Relaxed structures: W4Te3S5

Biaxial strain was applied to a sheet of W4Te3S5 in its plane. Positive strain is tensile. Only the atoms relaxed in the strained cells.

A sheet of W4Te3S5, -1.5% biaxial strain in its plane, relaxed in PBEsol (GPAW):
12
Lattice="3.1598 5.9336 0 -6.3196 0 0 0 0 16.8798" pbc="T T F"
S 0 4.135 6.734
Te -4.724 1.242 6.785
Te -1.596 1.242 6.785
S -3.16 4.151 6.765
W -1.572 3.512 8.399
W 1.572 3.512 8.399
W -3.16 5.727 8.568
W 0 5.68 8.583
S 0 2.063 9.677
Te -3.16 2.058 10.12
S -1.591 5.088 10.232
S 1.591 5.088 10.232

A sheet of W4Te3S5, -0.75% biaxial strain in its plane, relaxed in PBEsol (GPAW):
12
Lattice="3.1839 5.9788 0 -6.3677 0 0 0 0 16.8798" pbc="T T F"
S 0 4.166 6.737
Te -4.757 1.251 6.806
Te -1.611 1.251 6.806
S -3.184 4.183 6.772
W -1.582 3.543 8.397
W 1.582 3.543 8.397
W 0 5.715 8.585
W -3.184 5.764 8.569
S 0 2.084 9.659
Te -3.184 2.074 10.097
S -1.603 5.127 10.226
S 1.603 5.127 10.226

A sheet of W4Te3S5, +0.75% biaxial strain in its plane, relaxed in PBEsol (GPAW):
12
Lattice="3.232 6.0691 0 -6.464 0 0 0 0 16.8798" pbc="T T F"
S 0 4.227 6.745
Te -4.825 1.268 6.844
Te -1.639 1.268 6.844
S -3.232 4.245 6.787
W -1.601 3.604 8.393
W 1.601 3.604 8.393
W -3.232 5.839 8.571
W 0 5.787 8.588
S 0 2.126 9.63
Te -3.232 2.107 10.057
S -1.626 5.207 10.214
S 1.627 5.207 10.214

A sheet of W4Te3S5, +1.5% biaxial strain in its plane, relaxed in PBEsol (GPAW):
12
Lattice="3.256 6.1143 0 -6.5121 0 0 0 0 16.8798" pbc="T T F"
S -3.256 4.275 6.795
S 0 4.258 6.75
Te -4.859 1.277 6.86
Te -1.653 1.277 6.86
W -1.611 3.635 8.392
W 1.611 3.635 8.392
W 0 5.824 8.589
W -3.256 5.877 8.572
S 0 2.148 9.618
Te -3.256 2.123 10.038
S -1.638 5.248 10.207
S 1.638 5.248 10.207
